Relaxed structures: SrPdIn4

Films of SrPdIn4 with (100) faces were cut to different thicknesses. Each has the bulk's composition, and bare surfaces. The in-plane lattice was held at the bulk's, and all atoms relaxed.

The (100) surface of SrPdIn4 (P21/m), 4.4 Å film, relaxed in r2SCAN:
12
Lattice="7.5132 0 0 0 8.8683 0 0 0 16.7911" pbc="T T F"
Sr 1.878 7.378 6.932
In 5.635 8.338 6.882
In 0.393 4.232 7.283
In 3.364 4.232 7.283
Pd 5.635 5.678 7.348
In 0 1.173 8.396
In 3.757 1.173 8.396
Pd 1.878 5.536 9.443
In 4.149 6.982 9.508
In 7.121 6.982 9.508
In 1.878 2.876 9.909
Sr 5.635 3.836 9.859

The (100) surface of SrPdIn4 (P21/m), 4.4 Å film, relaxed in PBEsol:
12
Lattice="7.4166 0 0 0 8.7971 0 0 0 16.7911" pbc="T T F"
In 5.562 8.269 6.854
Sr 1.854 7.295 6.953
In 0.379 4.169 7.281
In 3.329 4.169 7.281
Pd 5.562 5.639 7.369
In 0 1.163 8.396
In 3.708 1.163 8.396
Pd 1.854 5.485 9.422
In 4.087 6.955 9.51
In 7.038 6.955 9.51
Sr 5.562 3.829 9.838
In 1.854 2.854 9.937

The (100) surface of SrPdIn4 (P21/m), 8.8 Å film, relaxed in r2SCAN:
24
Lattice="7.5132 0 0 0 8.8683 0 0 0 21.1866" pbc="T T F"
Sr 1.878 7.405 6.773
In 5.635 8.435 6.857
In 0.389 4.236 7.392
In 3.367 4.236 7.392
Pd 5.635 5.759 7.388
In 0.277 1.325 8.295
In 3.48 1.325 8.295
In 4.087 7.009 9.269
In 7.183 7.009 9.269
Pd 1.878 5.525 9.589
Sr 5.635 3.754 9.89
In 1.878 2.987 10.511
In 5.635 0.532 10.675
Sr 1.878 8.632 11.297
Pd 5.635 6.862 11.597
In 0.331 5.378 11.917
In 3.426 5.378 11.917
In 4.033 2.193 12.892
In 7.237 2.193 12.892
Pd 1.878 6.627 13.799
In 4.146 8.151 13.794
In 7.124 8.151 13.794
In 1.878 3.952 14.33
Sr 5.635 4.982 14.414

The (100) surface of SrPdIn4 (P21/m), 8.8 Å film, relaxed in PBEsol:
24
Lattice="7.4166 0 0 0 8.7971 0 0 0 21.1866" pbc="T T F"
Sr 1.854 7.32 6.803
In 5.562 8.344 6.839
In 0.376 4.172 7.434
In 3.332 4.172 7.434
Pd 5.562 5.701 7.4
In 0.242 1.277 8.316
In 3.466 1.277 8.316
In 4.034 6.966 9.275
In 7.09 6.966 9.275
Pd 1.854 5.459 9.581
Sr 5.562 3.746 9.91
In 1.854 2.933 10.49
In 5.562 0.557 10.697
Sr 1.854 8.541 11.277
Pd 5.562 6.828 11.606
In 0.326 5.321 11.912
In 3.382 5.321 11.912
In 3.951 2.213 12.87
In 7.174 2.213 12.87
Pd 1.854 6.587 13.787
In 4.085 8.115 13.752
In 7.04 8.115 13.752
In 1.854 3.943 14.348
Sr 5.562 4.967 14.383

The (100) surface of SrPdIn4 (P21/m), 13.2 Å film, relaxed in r2SCAN:
36
Lattice="7.5132 0 0 0 8.8683 0 0 0 25.5821" pbc="T T F"
Sr 1.878 7.376 6.771
In 5.635 8.423 6.771
Pd 5.635 5.755 7.335
In 0.39 4.246 7.358
In 3.367 4.246 7.358
In 0.213 1.319 8.212
In 3.543 1.319 8.212
In 4.121 6.99 9.256
In 7.149 6.99 9.256
Pd 1.878 5.554 9.619
Sr 5.635 3.805 9.926
In 1.878 2.978 10.242
In 5.635 0.572 10.645
Sr 1.878 8.633 11.153
Pd 5.635 6.91 11.635
In 0.374 5.387 11.978
In 3.383 5.387 11.978
In 0 2.346 12.791
In 3.757 2.346 12.791
In 4.13 8.173 13.605
In 7.139 8.173 13.605
Pd 1.878 6.649 13.947
Sr 5.635 4.926 14.429
In 1.878 4.119 14.937
In 5.635 1.713 15.34
Sr 1.878 0.886 15.656
Pd 5.635 8.006 15.963
In 0.364 6.57 16.326
In 3.392 6.57 16.326
In 3.97 3.372 17.37
In 7.3 3.372 17.37
In 4.146 0.445 18.225
In 7.124 0.445 18.225
Pd 1.878 7.805 18.247
In 1.878 5.136 18.811
Sr 5.635 6.183 18.811

The (100) surface of SrPdIn4 (P21/m), 13.2 Å film, relaxed in PBEsol:
36
Lattice="7.4166 0 0 0 8.7971 0 0 0 25.5821" pbc="T T F"
Sr 1.854 7.295 6.825
In 5.562 8.328 6.78
In 0.38 4.185 7.408
In 3.328 4.185 7.408
Pd 5.562 5.693 7.367
In 0.183 1.279 8.257
In 3.526 1.279 8.257
In 4.062 6.945 9.278
In 7.063 6.945 9.278
Pd 1.854 5.48 9.63
Sr 5.562 3.79 9.951
In 1.854 2.917 10.265
In 5.562 0.591 10.692
Sr 1.854 8.543 11.17
Pd 5.562 6.857 11.639
In 0.366 5.331 11.984
In 3.343 5.331 11.984
In 0 2.327 12.791
In 3.708 2.327 12.791
In 4.074 8.119 13.598
In 7.051 8.119 13.598
Pd 1.854 6.593 13.943
Sr 5.562 4.907 14.412
In 1.854 4.063 14.89
In 5.562 1.736 15.317
Sr 1.854 0.863 15.631
Pd 5.562 7.971 15.952
In 0.354 6.505 16.304
In 3.355 6.505 16.304
In 3.891 3.374 17.325
In 7.234 3.374 17.325
In 4.089 0.469 18.175
In 7.036 0.469 18.175
Pd 1.854 7.758 18.215
In 1.854 5.123 18.803
Sr 5.562 6.156 18.757
